Relaxed structures: SiGe7

Shear strain was applied to SiGe7 between [100] and [010]. The strain is the decrease of the right angle between them, in hundredths of a radian. Indices refer to the conventional cell of the ordered crystal (Amm2). On the cubic axes of the simpler crystal in which Ge and Si aren't told apart, [010] is of the type <110> and [100] is of the type <110>. Only the atoms relaxed in the strained cells.

SiGe7 (Amm2), relaxed in LDA (CP2K):
{"group": "Amm2", "cell": {"a": 3.937, "b": 7.868, "c": 11.105}, "sites": [["Ge", "2a", 0, 0, 0.5026], ["Ge", "2a", 0, 0, 0.9999], ["Ge", "2b", 0.5, 0, 0.125], ["Ge", "4d", 0, 0.25, 0.875], ["Ge", "4e", 0.5, 0.2474, 0.7488], ["Si", "2b", 0.5, 0, 0.625]]}

SiGe7 (Amm2), +1.2% shear strain between [100] and [010], relaxed in PBE (VASP):
{"group": "C2", "cell": {"a": 8.09, "b": 11.403, "c": 4.051, "beta": 90.69}, "sites": [["Ge", "2a", 0, 0.0002, 0], ["Ge", "2a", 0, 0.4965, 0], ["Ge", "2b", 0, 0.8751, 0.5], ["Ge", "4c", 0.2466, 0.2516, 0.5], ["Ge", "4c", 0.25, 0.1251, 0], ["Si", "2b", 0, 0.3748, 0.5]]}

SiGe7 (Amm2), +1.2% shear strain between [100] and [010], relaxed in LDA (CP2K):
{"group": "C2", "cell": {"a": 7.868, "b": 11.103, "c": 3.938, "beta": 90.69}, "sites": [["Ge", "2a", 0, 0.0001, 0], ["Ge", "2a", 0, 0.4974, 0], ["Ge", "2b", 0, 0.8751, 0.5], ["Ge", "4c", 0.2474, 0.2512, 0.5001], ["Ge", "4c", 0.25, 0.625, 0.9999], ["Si", "2b", 0, 0.375, 0.5]]}

SiGe7 (Amm2), +2.4% shear strain between [100] and [010], relaxed in PBE (VASP):
{"group": "C2", "cell": {"a": 8.09, "b": 11.403, "c": 4.051, "beta": 91.38}, "sites": [["Ge", "2a", 0, 0.0001, 0], ["Ge", "2a", 0, 0.4966, 0], ["Ge", "2b", 0, 0.8751, 0.5], ["Ge", "4c", 0.2466, 0.2516, 0.5], ["Ge", "4c", 0.25, 0.125, 0], ["Si", "2b", 0, 0.3749, 0.5]]}

SiGe7 (Amm2), +2.4% shear strain between [100] and [010], relaxed in LDA (CP2K):
{"group": "C2", "cell": {"a": 7.869, "b": 11.103, "c": 3.938, "beta": 91.38}, "sites": [["Ge", "2a", 0, 0.0001, 0], ["Ge", "2a", 0, 0.4974, 0], ["Ge", "2b", 0, 0.875, 0.5], ["Ge", "4c", 0.2474, 0.2512, 0.5003], ["Ge", "4c", 0.25, 0.125, 0.0003], ["Si", "2b", 0, 0.375, 0.5]]}

SiGe7 (Amm2), +3.6% shear strain between [100] and [010], relaxed in PBE (VASP):
{"group": "C2", "cell": {"a": 8.091, "b": 11.403, "c": 4.052, "beta": 92.06}, "sites": [["Ge", "2a", 0, 0.0001, 0], ["Ge", "2a", 0, 0.4966, 0], ["Ge", "2b", 0, 0.875, 0.5], ["Ge", "4c", 0.2465, 0.2516, 0.5001], ["Ge", "4c", 0.2499, 0.125, 0.0001], ["Si", "2b", 0, 0.3749, 0.5]]}

SiGe7 (Amm2), +3.6% shear strain between [100] and [010], relaxed in PBEsol (GPAW):
{"group": "C2", "cell": {"a": 7.997, "b": 11.28, "c": 4.003, "beta": 92.06}, "sites": [["Ge", "2a", 0, 0.0001, 0], ["Ge", "2a", 0, 0.4969, 0], ["Ge", "2b", 0, 0.875, 0.5], ["Ge", "4c", 0.2469, 0.2514, 0.5007], ["Ge", "4c", 0.2499, 0.625, 0.9993], ["Si", "2b", 0, 0.375, 0.5]]}

SiGe7 (Amm2), +3.6% shear strain between [100] and [010], relaxed in LDA (CP2K):
{"group": "C2", "cell": {"a": 7.869, "b": 11.103, "c": 3.938, "beta": 92.06}, "sites": [["Ge", "2a", 0, 0.0001, 0], ["Ge", "2a", 0, 0.4974, 0], ["Ge", "2b", 0, 0.875, 0.5], ["Ge", "4c", 0.2473, 0.2512, 0.5004], ["Ge", "4c", 0.25, 0.125, 0.0005], ["Si", "2b", 0, 0.375, 0.5]]}
